Relaxed structures: Cs2SiF6

In Cs2SiF6, every Cs atom was replaced by K or Rb. Each began in the structure of Cs2SiF6, and the atoms and the lattice relaxed within its symmetry.

K2SiF6 (Fm-3m), relaxed in r2SCAN (GPAW):
{"group": "Fm-3m", "cell": {"a": 7.995}, "sites": [["F", "24e", 0, 0, 0.2132], ["K", "8c", 0.25, 0.25, 0.25], ["Si", "4a", 0, 0, 0]]}

Rb2SiF6 (Fm-3m), held on the lattice of Cs2SiF6, relaxed in PBEsol (VASP):
{"group": "Fm-3m", "cell": {"a": 8.826}, "sites": [["F", "24e", 0, 0, 0.1943], ["Rb", "8c", 0.25, 0.25, 0.25], ["Si", "4a", 0, 0, 0]]}

Rb2SiF6 (Fm-3m), held on the lattice of Cs2SiF6, relaxed in r2SCAN (GPAW):
{"group": "Fm-3m", "cell": {"a": 8.851}, "sites": [["F", "24e", 0, 0, 0.1934], ["Rb", "8c", 0.25, 0.25, 0.25], ["Si", "4a", 0, 0, 0]]}
